Relaxed structures: Cd2ZnTe3

In Cd2ZnTe3, every Zn atom was replaced by Mg or Hg. Each began in the structure of Cd2ZnTe3, and the atoms and the lattice relaxed within its symmetry.

Cd2ZnTe3 (I-4m2), relaxed in PBE (GPAW):
{"group": "I-4m2", "cell": {"a": 4.557, "c": 19.415}, "sites": [["Cd", "4e", 0, 0, 0.3373], ["Te", "2c", 0, 0.5, 0.25], ["Te", "4f", 0, 0.5, 0.575], ["Zn", "2a", 0, 0, 0]]}

Cd2ZnTe3 (I-4m2), relaxed in LDA+U (VASP):
{"group": "I-4m2", "cell": {"a": 4.434, "c": 18.86}, "sites": [["Cd", "4e", 0, 0, 0.3377], ["Te", "2c", 0, 0.5, 0.25], ["Te", "4f", 0, 0.5, 0.574], ["Zn", "2a", 0, 0, 0]]}

Cd2ZnTe3 (I-4m2), relaxed in r2SCAN+rVV10 (VASP):
{"group": "I-4m2", "cell": {"a": 4.499, "c": 19.241}, "sites": [["Cd", "4e", 0, 0, 0.3376], ["Te", "2c", 0, 0.5, 0.25], ["Te", "4f", 0, 0.5, 0.5745], ["Zn", "2a", 0, 0, 0]]}

Cd2MgTe3 (I-4m2), relaxed in PBE (GPAW):
{"group": "I-4m2", "cell": {"a": 4.653, "c": 19.598}, "sites": [["Cd", "4e", 0, 0, 0.3343], ["Mg", "2a", 0, 0, 0], ["Te", "2c", 0, 0.5, 0.25], ["Te", "4f", 0, 0.5, 0.5811]]}

Cd2MgTe3 (I-4m2), relaxed in r2SCAN+rVV10 (VASP):
{"group": "I-4m2", "cell": {"a": 4.605, "c": 19.392}, "sites": [["Cd", "4e", 0, 0, 0.3344], ["Mg", "2a", 0, 0, 0], ["Te", "2c", 0, 0.5, 0.25], ["Te", "4f", 0, 0.5, 0.5807]]}

Cd2HgTe3 (I-4m2), relaxed in PBE (GPAW):
{"group": "I-4m2", "cell": {"a": 4.687, "c": 19.755}, "sites": [["Cd", "4e", 0, 0, 0.333], ["Hg", "2a", 0, 0, 0], ["Te", "2c", 0, 0.5, 0.25], ["Te", "4f", 0, 0.5, 0.5844]]}

Cd2HgTe3 (I-4m2), relaxed in LDA+U (VASP):
{"group": "I-4m2", "cell": {"a": 4.564, "c": 19.188}, "sites": [["Cd", "4e", 0, 0, 0.3331], ["Hg", "2a", 0, 0, 0], ["Te", "2c", 0, 0.5, 0.25], ["Te", "4f", 0, 0.5, 0.584]]}

Cd2HgTe3 (I-4m2), relaxed in r2SCAN+rVV10 (VASP):
{"group": "I-4m2", "cell": {"a": 4.629, "c": 19.498}, "sites": [["Cd", "4e", 0, 0, 0.3333], ["Hg", "2a", 0, 0, 0], ["Te", "2c", 0, 0.5, 0.25], ["Te", "4f", 0, 0.5, 0.5838]]}
